Monoclinic CrFeCl4 from first principles

CrFeCl4 was modelled from CrFeBr4 (Cm; itself made from CrI2 by substitution) by replacing Br by Cl.

How was it computed?
Structure relaxed by rev-vdW-DF2 in the program VASP.

Computing times, on virtual CPUs of a shared server
Method | k-points | One run
rev-vdW-DF2 (VASP) | 12×12×3 | 2.6 min on 16 CPUs
One run is the wall time to compute the 6-atom cell from scratch, at fixed geometry with those k-points, plus any analysis of its bands, orbitals and charges, which differs between methods.

The density of states is a broadened average over interpolated bands, and can be 20% or more from the value at the Fermi level itself. rev-vdW-DF2 often misses the gap of magnetic compounds like this one. The spins were started parallel, and another order may lie lower.

Where are the atoms?
{"space_group": "Cm (No. 8)", "abc_angstrom": [6.296, 3.458, 11.601], "angles": [90, 92.94, 90], "sites": [["Cr", "2a", 0.8348, 0, 0.8737], ["Fe", "2a", 0.1652, 0, 0.3736], ["Cl", "2a", 0.1961, 0, 0.7505], ["Cl", "2a", 0.8228, 0, 0.2545], ["Cl", "2a", 0.5076, 0, 0.4927], ["Cl", "2a", 0.4735, 0, 0.9969]]}

What does the calculation predict?
Formation energy (eV/atom): rev-vdW-DF2 gives −0.920
Spin moment per atom (μB): rev-vdW-DF2 gives 1.31
Volume per atom (Å³): rev-vdW-DF2 gives 21.02
Density of states at E_F (states/eV per atom): rev-vdW-DF2 gives 0.60

It has no band gap in rev-vdW-DF2, and the states at the Fermi level are mainly Fe d and Cr d. Local-orbital vdW-DF2 in the program SIESTA disagrees on the volume per atom, giving 23.53 Å³. Local-orbital LDA in the program CP2K has no result, as it didn't converge within the allowed steps.